Cubic CoCuP from first principles

CoCuP was derived from CoNiAs (P-62m) by relaxing it anew from a structure of space group F-43m, then replacing Ni by Cu, then replacing As by P.

r2SCAN: meta-GGA DFT (VASP), gave the structure
HSE06: hybrid DFT (VASP), at the r2SCAN geometry
PBEsol: plane-wave DFT (VASP), relaxed for itself
PET-OMat-S: machine-learned potential, relaxed for itself

Computing times, on virtual CPUs of a shared Intel Xeon server
Method | k-points | One run
r2SCAN (VASP) | 13×13×13 | not given
PBEsol (VASP) | 13×13×13 | not given
r2SCAN+rVV10 (VASP) | 13×13×13 | not given
HSE06 (VASP) | 10×10×10 | not given
RPA@PBEsol (VASP) | n/a | not given
PET-OMat-S | n/a | under 1 s on 1 CPU
PBEsol+DMFT (w2dynamics) | 20×20×20 | 3.7 min on 8 CPUs
One run is the wall time to compute the 3-atom cell from scratch, at fixed geometry with those k-points, plus any analysis of its bands, orbitals and charges, which differs between methods. HSE06 (VASP) takes its exact exchange from every second k-point along each axis. The RPA's time for a cell covers about twenty starts of its program, on the primitive cell and several k-meshes, which count as one run. DMFT's k-points and times are for primitive cells, which can have fewer atoms, and one run covers its bands and all the iterations of its loop.

The properties listed below are for a state with no moment on Co. The formation energy's elemental references include orthorhombic P. The Fermi velocity is from interpolated bands, which at times puts it 10 to 20% too low. HSE06 tends to make a metal's bands too wide and its moments too large, so a GGA is often nearer to measurement. The density of states is a broadened average over interpolated bands, and can be 20% or more from the value at the Fermi level itself. A review of the runs doubts the formation energy, density of states and mean Fermi velocity from HSE06 (VASP), as a missing or small moment may come from starting with too little spin, or none.

The crystal is cubic (F-43m). Its primitive cell in fractional coordinates:
a, b, c = 3.721, 3.721, 3.721 Å; α, β, γ = 60°, 60°, 60°
Co 0 0 0
Cu 0.5 0.5 0.5
P 0.75 0.75 0.75

Property | r2SCAN | HSE06 | PBEsol | PET-OMat-S
Formation energy (eV/atom) | −0.170 | n/a | −0.271 | −0.218
Volume per atom (Å³) | 12.14 | n/a | 12.01 | 12.41
Bulk modulus (GPa) | 181 | n/a | 188 | 162
Density of states at E_F (states/eV per atom) | 0.78 | 0.53 | 0.79 | n/a
Shear modulus (GPa) | 62 | n/a | 61 | 47
Debye temperature from elasticity (K) | 432 | n/a | 429 | 381
Highest phonon at Γ (cm⁻¹) | n/a | n/a | 365 | 343
Mean Fermi velocity (10⁵ m/s) | 4.7 | 7.0 | 4.6 | n/a

It has no band gap in r2SCAN, and the states at the Fermi level are mainly Co d. It has none in HSE06 either. Dynamical mean-field theory (PBEsol+DMFT in w2dynamics; U = 7.3 eV and J = 0.88 eV on Co d; a static U of 2 eV on P p) describes the paramagnet at 600 K. Such results depend on U and J, and some true Mott insulators stay metals. The paramagnet is a Fermi liquid. It has a mass enhancement of 1.4 and no large unscreened d moment.

At 0 K, PBEsol finds no imaginary vibration at the zone centre. The RPA's numerical error is about 5 meV per atom in a crystal with a clear gap and 15 in one without (40 in a magnetic metal), or at times three times that, so it doesn't resolve smaller differences. Its formation energies count from magnetic elements whose own energies can be 0.1 to 0.2 eV per atom off. In RPA@PBEsol (VASP), at the r2SCAN geometry and so with some strain energy, this crystal's formation energy from the elements is −0.106 eV/atom.